Relaxed structures: SnSe

In a sheet of SnSe, a fraction x of the Sn atoms was replaced by Pb. Every composition used one cell of 8 atoms with 4 of these sites, and the atoms and the in-plane lattice relaxed.

A sheet of Sn3PbSe4, relaxed in PBEsol:
8
Lattice="-4.2576 4.2824 0 -4.2576 -4.2824 0 0 0 15.8416" pbc="T T F"
Pb -1.064 -0.342 6.528
Se -3.229 -2.397 6.576
Sn -5.322 -0.378 6.574
Se -3.158 1.885 6.576
Sn -3.2 -2.523 9.275
Se -5.322 -0.237 9.254
Se -1.064 -0.249 9.311
Sn -3.187 1.759 9.275

A sheet of SnPbSe2, relaxed in PBEsol:
8
Lattice="-4.2852 4.3028 0 -4.2872 -4.3046 0 0 0 15.8571" pbc="T T F"
Pb -1.072 -0.347 6.546
Se -3.166 1.895 6.519
Se -3.256 -2.395 6.592
Sn -5.366 -0.402 6.575
Sn -3.223 -2.554 9.282
Se -1.023 -0.257 9.338
Se -5.399 -0.244 9.266
Pb -3.214 1.804 9.311

A sheet of SnPb3Se4, relaxed in PBEsol:
8
Lattice="-4.3081 4.3144 0 -4.3081 -4.3144 0 0 0 15.8726" pbc="T T F"
Se -3.231 -2.453 6.501
Pb -5.386 -0.324 6.56
Pb -1.076 -0.324 6.56
Se -3.231 1.88 6.587
Pb -3.231 -2.498 9.306
Se -5.339 -0.264 9.343
Se -1.123 -0.264 9.343
Sn -3.231 1.747 9.29
